Relaxed structures: PdNb2S6

Biaxial strain was applied to a sheet of PdNb2S6 in its plane. Positive strain is tensile. Only the atoms relaxed in the strained cells.

A sheet of PdNb2S6, relaxed in PBE (VASP):
9
Lattice="9.2666 -0.0091 0 -0.5765 3.2266 0 0 0 16.635" pbc="T T F"
S 1.448 0.259 6.486
S 4.356 0.778 7.037
S 6.753 2.871 7.034
Nb 2.398 2.093 7.87
Pd 0 0 8.317
Nb 6.292 1.124 8.765
S 1.937 0.346 9.601
S 4.334 2.439 9.598
S 7.242 2.959 10.149

A sheet of PdNb2S6, relaxed in SCAN (GPAW):
9
Lattice="9.2519 -0.0151 0 -0.5776 3.233 0 0 0 16.635" pbc="T T F"
S 1.444 0.258 6.505
S 4.345 0.776 7.033
S 6.741 2.873 7.053
Nb 2.406 2.098 7.866
Pd 0 0 8.317
Nb 6.268 1.12 8.769
S 1.933 0.345 9.582
S 4.33 2.442 9.602
S 7.23 2.96 10.13

A sheet of PdNb2S6, +1.2% biaxial strain in its plane, relaxed in PBE (VASP):
9
Lattice="9.3779 -0.0094 0 -0.5835 3.2658 0 0 0 16.635" pbc="T T F"
S 1.481 0.265 6.509
S 6.841 2.907 7.039
S 4.391 0.784 7.053
Nb 2.433 2.12 7.879
Pd 0 0 8.317
Nb 6.361 1.137 8.756
S 1.953 0.349 9.596
S 4.404 2.472 9.582
S 7.314 2.992 10.126

A sheet of PdNb2S6, +2.4% biaxial strain in its plane, relaxed in PBE (VASP):
9
Lattice="9.4891 -0.0096 0 -0.5904 3.3045 0 0 0 16.635" pbc="T T F"
S 1.513 0.27 6.531
S 6.928 2.943 7.044
S 4.426 0.791 7.068
Nb 2.468 2.146 7.888
Pd 0 0 8.317
Nb 6.431 1.149 8.747
S 1.97 0.352 9.59
S 4.473 2.504 9.567
S 7.386 3.025 10.103

A sheet of PdNb2S6, +3.6% biaxial strain in its plane, relaxed in PBE (VASP):
9
Lattice="9.6003 -0.0097 0 -0.5973 3.3432 0 0 0 16.635" pbc="T T F"
S 1.545 0.276 6.553
S 7.015 2.978 7.049
S 4.46 0.797 7.083
Nb 2.502 2.172 7.897
Pd 0 0 8.317
Nb 6.501 1.162 8.738
S 1.988 0.355 9.586
S 4.543 2.537 9.552
S 7.458 3.057 10.082

A sheet of PdNb2S6, +3.6% biaxial strain in its plane, relaxed in SCAN (GPAW):
9
Lattice="9.5845 -0.0156 0 -0.5984 3.3493 0 0 0 16.635" pbc="T T F"
S 1.54 0.275 6.568
S 4.455 0.796 7.074
S 6.999 2.979 7.068
Nb 2.511 2.177 7.891
Pd 0 0 8.317
Nb 6.475 1.157 8.744
S 1.987 0.355 9.567
S 4.532 2.538 9.561
S 7.447 3.059 10.067
